Relaxed structures: Ta2NbMo5

In Ta2NbMo5, one Nb atom in 4 was replaced by Sc, Ti or Hf. All runs used one cell of 32 atoms, in which the atoms and the lattice relaxed.

Ta2NbMo5 (I4/mmm), relaxed in HSEsol:
{"group": "I4/mmm", "cell": {"a": 4.479, "c": 12.679}, "sites": [["Mo", "2b", 0, 0, 0.5], ["Mo", "8g", 0, 0.5, 0.123], ["Nb", "2a", 0, 0, 0], ["Ta", "4e", 0, 0, 0.2494]]}

Sc substituting for Nb in Ta2NbMo5 (I4/mmm), 1 in 4, relaxed in r2SCAN:
{"group": "I4/mmm", "cell": {"a": 6.407, "c": 25.606}, "sites": [["Mo", "4c", 0, 0.5, 0], ["Mo", "4e", 0, 0, 0.2498], ["Mo", "16m", 0.2475, 0.2475, 0.4377], ["Mo", "16m", 0.2498, 0.2498, 0.1885], ["Nb", "2b", 0, 0, 0.5], ["Nb", "4d", 0, 0.5, 0.25], ["Sc", "2a", 0, 0, 0], ["Ta", "4e", 0, 0, 0.1243], ["Ta", "4e", 0, 0, 0.375], ["Ta", "8g", 0, 0.5, 0.1255]]}

Sc substituting for Nb in Ta2NbMo5 (I4/mmm), 1 in 4, relaxed in PBEsol:
{"group": "I4/mmm", "cell": {"a": 6.363, "c": 25.434}, "sites": [["Mo", "4c", 0, 0.5, 0], ["Mo", "4e", 0, 0, 0.2499], ["Mo", "16m", 0.2478, 0.2478, 0.4377], ["Mo", "16m", 0.2498, 0.2498, 0.1884], ["Nb", "2b", 0, 0, 0.5], ["Nb", "4d", 0, 0.5, 0.25], ["Sc", "2a", 0, 0, 0], ["Ta", "4e", 0, 0, 0.1245], ["Ta", "4e", 0, 0, 0.375], ["Ta", "8g", 0, 0.5, 0.1254]]}

Sc substituting for Nb in Ta2NbMo5 (I4/mmm), 1 in 4, relaxed in HSE06:
{"group": "I4/mmm", "cell": {"a": 6.385, "c": 25.508}, "sites": [["Mo", "4c", 0, 0.5, 0], ["Mo", "4e", 0, 0, 0.2497], ["Mo", "16m", 0.2471, 0.2471, 0.4379], ["Mo", "16m", 0.2497, 0.2497, 0.1887], ["Nb", "2b", 0, 0, 0.5], ["Nb", "4d", 0, 0.5, 0.25], ["Sc", "2a", 0, 0, 0], ["Ta", "4e", 0, 0, 0.124], ["Ta", "4e", 0, 0, 0.3751], ["Ta", "8g", 0, 0.5, 0.1257]]}

Ti substituting for Nb in Ta2NbMo5 (I4/mmm), 1 in 4, relaxed in r2SCAN:
{"group": "I4/mmm", "cell": {"a": 6.393, "c": 25.561}, "sites": [["Mo", "4c", 0, 0.5, 0], ["Mo", "4e", 0, 0, 0.2499], ["Mo", "16m", 0.2498, 0.2498, 0.0615], ["Mo", "16m", 0.2499, 0.2499, 0.1882], ["Nb", "2b", 0, 0, 0.5], ["Nb", "4d", 0, 0.5, 0.25], ["Ta", "4e", 0, 0, 0.1239], ["Ta", "4e", 0, 0, 0.3754], ["Ta", "8g", 0, 0.5, 0.1251], ["Ti", "2a", 0, 0, 0]]}

Ti substituting for Nb in Ta2NbMo5 (I4/mmm), 1 in 4, relaxed in PBEsol:
{"group": "I4/mmm", "cell": {"a": 6.349, "c": 25.394}, "sites": [["Mo", "4c", 0, 0.5, 0], ["Mo", "4e", 0, 0, 0.2499], ["Mo", "16m", 0.2497, 0.2497, 0.0614], ["Mo", "16m", 0.2499, 0.2499, 0.1882], ["Nb", "2b", 0, 0, 0.5], ["Nb", "4d", 0, 0.5, 0.25], ["Ta", "4e", 0, 0, 0.1241], ["Ta", "4e", 0, 0, 0.3754], ["Ta", "8g", 0, 0.5, 0.125], ["Ti", "2a", 0, 0, 0]]}

Ti substituting for Nb in Ta2NbMo5 (I4/mmm), 1 in 4, relaxed in HSE06:
{"group": "I4/mmm", "cell": {"a": 6.369, "c": 25.463}, "sites": [["Mo", "4c", 0, 0.5, 0], ["Mo", "4e", 0, 0, 0.2499], ["Mo", "16m", 0.2499, 0.2499, 0.1885], ["Mo", "16m", 0.25, 0.25, 0.0613], ["Nb", "2b", 0, 0, 0.5], ["Nb", "4d", 0, 0.5, 0.25], ["Ta", "4e", 0, 0, 0.1238], ["Ta", "4e", 0, 0, 0.3755], ["Ta", "8g", 0, 0.5, 0.1253], ["Ti", "2a", 0, 0, 0]]}

Hf substituting for Nb in Ta2NbMo5 (I4/mmm), 1 in 4, relaxed in r2SCAN:
{"group": "I4/mmm", "cell": {"a": 6.41, "c": 25.631}, "sites": [["Hf", "2a", 0, 0, 0], ["Mo", "4c", 0, 0.5, 0], ["Mo", "4e", 0, 0, 0.25], ["Mo", "16m", 0.2479, 0.2479, 0.4376], ["Mo", "16m", 0.2498, 0.2498, 0.1885], ["Nb", "2b", 0, 0, 0.5], ["Nb", "4d", 0, 0.5, 0.25], ["Ta", "4e", 0, 0, 0.1248], ["Ta", "4e", 0, 0, 0.375], ["Ta", "8g", 0, 0.5, 0.1255]]}

Hf substituting for Nb in Ta2NbMo5 (I4/mmm), 1 in 4, relaxed in PBEsol:
{"group": "I4/mmm", "cell": {"a": 6.366, "c": 25.463}, "sites": [["Hf", "2a", 0, 0, 0], ["Mo", "4c", 0, 0.5, 0], ["Mo", "4e", 0, 0, 0.25], ["Mo", "16m", 0.2481, 0.2481, 0.4377], ["Mo", "16m", 0.2499, 0.2499, 0.1885], ["Nb", "2b", 0, 0, 0.5], ["Nb", "4d", 0, 0.5, 0.25], ["Ta", "4e", 0, 0, 0.1249], ["Ta", "4e", 0, 0, 0.3749], ["Ta", "8g", 0, 0.5, 0.1254]]}

Hf substituting for Nb in Ta2NbMo5 (I4/mmm), 1 in 4, relaxed in HSE06:
{"group": "I4/mmm", "cell": {"a": 6.387, "c": 25.538}, "sites": [["Hf", "2a", 0, 0, 0], ["Mo", "4c", 0, 0.5, 0], ["Mo", "4e", 0, 0, 0.25], ["Mo", "16m", 0.2476, 0.2476, 0.4378], ["Mo", "16m", 0.2498, 0.2498, 0.1888], ["Nb", "2b", 0, 0, 0.5], ["Nb", "4d", 0, 0.5, 0.25], ["Ta", "4e", 0, 0, 0.1246], ["Ta", "4e", 0, 0, 0.3752], ["Ta", "8g", 0, 0.5, 0.1257]]}

Hf substituting for Nb in Ta2NbMo5 (I4/mmm), 1 in 4, relaxed in HSEsol:
{"group": "I4/mmm", "cell": {"a": 6.347, "c": 25.371}, "sites": [["Hf", "2a", 0, 0, 0], ["Mo", "4c", 0, 0.5, 0], ["Mo", "4e", 0, 0, 0.25], ["Mo", "16m", 0.2478, 0.2478, 0.4378], ["Mo", "16m", 0.2499, 0.2499, 0.1887], ["Nb", "2b", 0, 0, 0.5], ["Nb", "4d", 0, 0.5, 0.25], ["Ta", "4e", 0, 0, 0.1247], ["Ta", "4e", 0, 0, 0.3752], ["Ta", "8g", 0, 0.5, 0.1256]]}
